Crystal record: MgPdBi (F-43m)

This crystal was modelled from MgNiBi (F-43m) by replacing Ni by Pd.

Structure relaxed by PBEsol in the program VASP. Relaxed separately: the machine-learned potential PET-OMAD-S and LDA (ABINIT).

Computing times, on virtual CPUs of a shared Intel Xeon server
Method | k-points | One run
PBEsol (VASP) | 10×10×10 | not given
LDA (ABINIT) | 10×10×10 | 4.1 min on 2 CPUs
r2SCAN (VASP) | 10×10×10 | not given
PET-OMAD-S | n/a | under 1 s on 1 CPU
One run is the wall time to compute the 3-atom cell from scratch, at fixed geometry with those k-points, plus any analysis of its bands, orbitals and charges, which differs between methods.

The thermal expansion is from quasi-harmonic theory to first order, for the perfect crystal. Against 85 measured crystals, PBEsol's mean coefficient was typically 8% off in insulators and 12% in metals, mostly too low, and one time in ten a quarter off or more. The phonons were computed in supercells, with k-meshes of their own and a smearing of 0.3 eV. The learned potential's expansion is only a rough guide: typically 10% off PBEsol's, and at times a third or more. A metal's electrons add a small part, which the learned potential leaves out. The heat capacity is that of harmonic phonons and any free electrons at the static lattice, with the work of expansion. Against 97 measured crystals, PBEsol's heat capacity was typically 1.5% off, and one time in ten 5% or more.

The crystal is cubic (F-43m). Its primitive cell in POSCAR format:
MgPdBi
1.0
0 3.2151 3.2151
3.2151 0 3.2151
3.2151 3.2151 0
Mg Pd Bi
1 1 1
Direct
0.75 0.75 0.75
0 0 0
0.25 0.25 0.25

Formation energy (eV/atom): PBEsol gives −0.488, LDA gives −0.500
Volume per atom (Å³): PBEsol gives 22.16, PET-OMAD-S gives 22.02, LDA gives 21.56
Mean linear thermal expansion coefficient at 300 K (10⁻⁶/K): PBEsol gives 13.0, PET-OMAD-S gives 17.1
Heat capacity at constant pressure at 300 K (J/(K·mol of atoms)): PBEsol gives 24.7, PET-OMAD-S gives 24.8

It has no band gap in PBEsol, and the states at the Fermi level are mainly Bi p and Pd d.

At 0 K, PBEsol finds no imaginary vibration at the zone centre.